Relaxed structures: Fe3Co4Ni5

In Fe3Co4Ni5, one Ni atom in 10 (site 1 of 3) was replaced by Cu, Zn or Pt. All runs used one cell of 24 atoms, in which the atoms and the lattice relaxed.

Fe3Co4Ni5 (P2/m), spin-polarized, relaxed in r2SCAN:
{"group": "P2/m", "cell": {"a": 4.962, "b": 3.547, "c": 7.787, "beta": 107.5}, "sites": [["Co", "1f", 0, 0.5, 0.5], ["Co", "1h", 0.5, 0.5, 0.5], ["Co", "2n", 0.3389, 0.5, 0.1684], ["Fe", "1d", 0.5, 0, 0], ["Fe", "2m", 0.1757, 0, 0.3336], ["Ni", "1a", 0, 0, 0], ["Ni", "2m", 0.3228, 0, 0.6679], ["Ni", "2n", 0.1619, 0.5, 0.8342]]}

Cu substituting for Ni (site 1 of 3) in Fe3Co4Ni5 (P2/m), 1 in 10, spin-polarized, relaxed in r2SCAN:
24
Lattice="-4.9635 3.5574 0.0836 -4.9635 -3.5574 0.0836 2.3563 0 7.3974" pbc="T T T"
Ni -4.955 0 0.083
Ni -9.918 0 0.175
Ni -3.758 -1.776 1.291
Ni -3.758 1.776 1.291
Co -6.231 -1.78 1.356
Co -6.231 1.78 1.356
Ni -2.567 0 2.502
Fe -0.1 0 2.501
Cu -7.531 0 2.585
Fe -5.011 0 2.573
Co -6.28 -1.768 3.82
Co -3.793 -1.776 3.789
Co -6.28 1.768 3.82
Co -3.793 1.776 3.789
Fe -2.538 0 4.989
Ni -0.048 0 4.975
Fe -7.504 0 5.104
Ni -5.007 0 5.057
Co -1.328 -1.775 6.209
Co -1.328 1.775 6.209
Ni -3.808 -1.78 6.27
Ni -3.808 1.78 6.27
Fe -0.117 0 7.437
Fe -5.085 0 7.488

Cu substituting for Ni (site 1 of 3) in Fe3Co4Ni5 (P2/m), 1 in 10, spin-polarized, relaxed in PBEsol:
24
Lattice="-4.9521 3.4665 0.045 -4.9521 -3.4665 0.045 2.4085 0 7.4023" pbc="T T T"
Ni 0.002 0 0.006
Co -6.203 -1.737 1.302
Ni -3.739 -1.728 1.263
Co -6.203 1.737 1.302
Ni -3.739 1.728 1.263
Cu -7.471 0 2.533
Fe -4.976 0 2.529
Ni -2.52 0 2.486
Fe -0.061 0 2.491
Co -1.273 -1.734 3.725
Co -1.273 1.734 3.725
Co -3.75 -1.729 3.753
Co -3.75 1.729 3.753
Fe -7.456 0 5.028
Ni -4.975 0 5.001
Fe -2.503 0 4.961
Ni -0.028 0 4.958
Ni -3.758 -1.734 6.225
Co -1.287 -1.732 6.188
Ni -3.758 1.734 6.225
Co -1.287 1.732 6.188
Fe -5.02 0 7.446
Ni -2.541 0 7.445
Fe -0.065 0 7.424

Zn substituting for Ni (site 1 of 3) in Fe3Co4Ni5 (P2/m), 1 in 10, spin-polarized, relaxed in r2SCAN:
24
Lattice="-4.9838 3.5473 0.0862 -4.9838 -3.5473 0.0862 2.3626 0 7.428" pbc="T T T"
Ni -9.957 0 0.186
Ni -3.776 -1.765 1.291
Ni -3.776 1.765 1.291
Co -6.245 -1.777 1.357
Co -6.245 1.777 1.357
Ni -2.579 0 2.51
Fe -0.125 0 2.522
Zn -7.567 0 2.593
Fe -5.015 0 2.586
Co -3.817 -1.769 3.816
Co -1.321 -1.782 3.758
Co -3.817 1.769 3.816
Co -1.321 1.782 3.758
Fe -2.553 0 5.01
Ni -0.055 0 5.004
Fe -7.538 0 5.148
Ni -5.029 0 5.08
Co -1.336 -1.769 6.238
Co -1.336 1.769 6.238
Ni -3.827 -1.775 6.3
Ni -3.827 1.775 6.3
Fe -5.108 0 7.494
Ni -2.61 0 7.509
Fe -0.117 0 7.47

Zn substituting for Ni (site 1 of 3) in Fe3Co4Ni5 (P2/m), 1 in 10, spin-polarized, relaxed in PBEsol:
24
Lattice="-4.9683 3.4588 0.0484 -4.9683 -3.4588 0.0484 2.4115 0 7.4268" pbc="T T T"
Fe -2.481 0 0.024
Ni 0.003 0 0.008
Co -6.218 -1.737 1.303
Ni -3.759 -1.717 1.262
Co -6.218 1.737 1.303
Ni -3.759 1.717 1.262
Zn -7.499 0 2.544
Fe -4.979 0 2.542
Ni -2.53 0 2.497
Fe -0.081 0 2.501
Co -1.272 -1.721 3.748
Co -1.272 1.721 3.748
Co -3.77 -1.721 3.776
Co -3.77 1.721 3.776
Ni -4.995 0 5.021
Fe -2.514 0 4.983
Ni -0.032 0 4.977
Fe -7.481 0 5.069
Ni -3.775 -1.73 6.249
Co -1.295 -1.725 6.212
Ni -3.775 1.73 6.249
Co -1.295 1.725 6.212
Fe -5.043 0 7.452
Ni -2.559 0 7.469

Pt substituting for Ni (site 1 of 3) in Fe3Co4Ni5 (P2/m), 1 in 10, spin-polarized, relaxed in r2SCAN:
24
Lattice="-5.0055 3.5692 0.0433 -5.0055 -3.5692 0.0433 2.4376 0 7.4736" pbc="T T T"
Ni -10.003 0 0.087
Ni -3.814 -1.746 1.248
Ni -3.814 1.746 1.248
Co -6.281 -1.814 1.286
Co -6.281 1.814 1.286
Fe -5.034 0 2.531
Ni -2.585 0 2.514
Fe -0.129 0 2.505
Pt -7.595 0 2.558
Co -1.267 -1.759 3.788
Co -3.812 -1.744 3.811
Co -3.812 1.744 3.811
Co -1.267 1.759 3.788
Fe -2.492 0 5.021
Ni 0.034 0 5.012
Fe -7.491 0 5.124
Ni -4.993 0 5.052
Co -1.274 -1.77 6.244
Co -1.274 1.77 6.244
Ni -3.774 -1.785 6.284
Ni -3.774 1.785 6.284
Fe -5.072 0 7.477
Ni -2.579 0 7.502
Fe -0.061 0 7.491

Pt substituting for Ni (site 1 of 3) in Fe3Co4Ni5 (P2/m), 1 in 10, spin-polarized, relaxed in PBEsol:
24
Lattice="-4.9748 3.4992 0.0372 -4.9748 -3.4992 0.0372 2.4315 0 7.4407" pbc="T T T"
Ni -3.772 -1.714 1.239
Ni -3.772 1.714 1.239
Co -6.218 -1.784 1.272
Co -6.218 1.784 1.272
Pt -7.5 0 2.536
Fe -4.965 0 2.532
Ni -2.525 0 2.498
Fe -0.082 0 2.503
Co -3.78 -1.716 3.785
Co -1.25 -1.719 3.769
Co -3.78 1.716 3.785
Co -1.25 1.719 3.769
Ni -4.999 0 5.022
Fe -2.509 0 4.984
Ni -0.005 0 4.994
Fe -7.475 0 5.077
Ni -3.765 -1.75 6.247
Co -1.283 -1.739 6.213
Ni -3.765 1.75 6.247
Co -1.283 1.739 6.213
Fe -5.036 0 7.439
Ni -7.511 0 7.512
Ni -2.556 0 7.463
Fe -0.053 0 7.455
